Crystal record: Pd4Te3Se5 (P3m1)

This crystal was derived from PdTe2 (P-3m1) by replacing 62.5% of the Te by Se in an ordered pattern.

Method
The geometry is from r2SCAN (our DFT code, 500 eV cutoff) under symmetry constraints. Values from the hybrid HSE06 (our DFT code), PBEsol (our DFT code) and the machine-learned potential PET-OMAD-S follow a separate relaxation.

Computing times, on virtual CPUs of a shared AMD EPYC server
Method | k-points | One run
r2SCAN (our DFT code) | 6×4×4 | 76 s on 1 CPU
r2SCAN (VASP) | 6×4×4 | not given
PBEsol (our DFT code) | 6×4×4 | 46 s on 1 CPU
r2SCAN+SOC (our DFT code) | 6×4×4 | 2.6 min on 2 CPUs
mBEEF (VASP) | 6×4×4 | not given
HSE06 (our DFT code) | 6×4×4 | 1.8 min on 6 CPUs
PET-OMAD-S | n/a | under 1 s on 1 CPU
One run is the wall time to compute the 12-atom cell from scratch, at fixed geometry with those k-points, plus any analysis of its bands, orbitals and charges, which differs between methods.

HSE06 tends to make a metal's bands too wide and its moments too large, so a GGA is often nearer to measurement. The density of states is a broadened average over interpolated bands, and can be 20% or more from the value at the Fermi level itself.

Structure
The crystal is trigonal, P3m1 (No. 156), with a = 7.771 Å, c = 5.034 Å. Its sites are Pd 1a (0, 0, 0.990), 3d (0.5029, 0.0058, 0.994); Te 3d (0.1658, 0.3315, 0.276); Se 1c (2/3, 1/3, 0.239), 3d (0.3310, 0.1655, 0.733), 1b (1/3, 2/3, 0.763).

Properties
Property | r2SCAN | HSE06 | PBEsol | PET-OMAD-S
Formation energy (eV/atom) | −0.319 | −0.340 | −0.347 | −0.330
Volume per atom (Å³) | 21.94 | 21.50 | 20.89 | 20.84
Bulk modulus (GPa) | n/a | n/a | 75 | 70
Density of states within 0.4 eV of E_F (states/eV per atom) | 0.41 | 0.33 | 0.43 | n/a
Shear modulus (GPa) | n/a | n/a | 30 | 22
Debye temperature from elasticity (K) | n/a | n/a | 237 | 203

It has no band gap in r2SCAN, and the states at the Fermi level are mainly Se p and Pd d. It has none in HSE06 either.

Stability
At 0 K, r2SCAN finds no imaginary vibration at the zone centre.